Relaxed structures: Ti5Pt5Ge3Si2

Biaxial strain was applied to Ti5Pt5Ge3Si2 in the (0001) plane. Positive strain is tensile. Indices refer to the conventional cell of the ordered crystal (R3m). On the cubic axes of the simpler crystal in which Si and Ge aren't told apart, (0001) is of the type {111}. The atoms and the rest of the lattice relaxed, so that the only stress is the imposed one.

Ti5Pt5Ge3Si2 (R3m), -1.2% biaxial strain in the (0001) plane, relaxed in PBEsol (VASP):
{"group": "R3m", "cell": {"a": 4.111, "c": 51.505}, "sites": [["Ge", "3a", 0, 0, 0.3002], ["Ge", "3a", 0, 0, 0.5005], ["Ge", "3a", 0, 0, 0.7008], ["Pt", "3a", 0, 0, 0.1492], ["Pt", "3a", 0, 0, 0.35], ["Pt", "3a", 0, 0, 0.5507], ["Pt", "3a", 0, 0, 0.751], ["Pt", "3a", 0, 0, 0.9489], ["Si", "3a", 0, 0, 0.1004], ["Si", "3a", 0, 0, 0.9], ["Ti", "3a", 0, 0, 0.1997], ["Ti", "3a", 0, 0, 0.4001], ["Ti", "3a", 0, 0, 0.5994], ["Ti", "3a", 0, 0, 0.7997], ["Ti", "3a", 0, 0, 0.9994]]}

Ti5Pt5Ge3Si2 (R3m), +1.2% biaxial strain in the (0001) plane, relaxed in PBEsol (VASP):
{"group": "R3m", "cell": {"a": 4.211, "c": 50.555}, "sites": [["Ge", "3a", 0, 0, 0.2995], ["Ge", "3a", 0, 0, 0.4998], ["Ge", "3a", 0, 0, 0.7], ["Pt", "3a", 0, 0, 0.1493], ["Pt", "3a", 0, 0, 0.3501], ["Pt", "3a", 0, 0, 0.5506], ["Pt", "3a", 0, 0, 0.7509], ["Pt", "3a", 0, 0, 0.949], ["Si", "3a", 0, 0, 0.0998], ["Si", "3a", 0, 0, 0.8995], ["Ti", "3a", 0, 0, 0.0001], ["Ti", "3a", 0, 0, 0.2004], ["Ti", "3a", 0, 0, 0.4007], ["Ti", "3a", 0, 0, 0.6001], ["Ti", "3a", 0, 0, 0.8004]]}

Ti5Pt5Ge3Si2 (R3m), +2.4% biaxial strain in the (0001) plane, relaxed in PBEsol (VASP):
{"group": "R3m", "cell": {"a": 4.261, "c": 50.121}, "sites": [["Ge", "3a", 0, 0, 0.3004], ["Ge", "3a", 0, 0, 0.5006], ["Ge", "3a", 0, 0, 0.7009], ["Pt", "3a", 0, 0, 0.051], ["Pt", "3a", 0, 0, 0.2491], ["Pt", "3a", 0, 0, 0.4494], ["Pt", "3a", 0, 0, 0.6499], ["Pt", "3a", 0, 0, 0.8507], ["Si", "3a", 0, 0, 0.1007], ["Si", "3a", 0, 0, 0.9004], ["Ti", "3a", 0, 0, 0.1993], ["Ti", "3a", 0, 0, 0.3996], ["Ti", "3a", 0, 0, 0.5989], ["Ti", "3a", 0, 0, 0.7993], ["Ti", "3a", 0, 0, 0.9996]]}

Ti5Pt5Ge3Si2 (R3m), +2.4% biaxial strain in the (0001) plane, other dimensions held, relaxed in PBEsol (VASP):
{"group": "R3m", "cell": {"a": 4.261, "c": 51.014}, "sites": [["Ge", "3a", 0, 0, 0.3], ["Ge", "3a", 0, 0, 0.5003], ["Ge", "3a", 0, 0, 0.7006], ["Pt", "3a", 0, 0, 0.0511], ["Pt", "3a", 0, 0, 0.2491], ["Pt", "3a", 0, 0, 0.4494], ["Pt", "3a", 0, 0, 0.6499], ["Pt", "3a", 0, 0, 0.8508], ["Si", "3a", 0, 0, 0.1005], ["Si", "3a", 0, 0, 0.9002], ["Ti", "3a", 0, 0, 0.1997], ["Ti", "3a", 0, 0, 0.4], ["Ti", "3a", 0, 0, 0.5992], ["Ti", "3a", 0, 0, 0.7995], ["Ti", "3a", 0, 0, 0.9999]]}
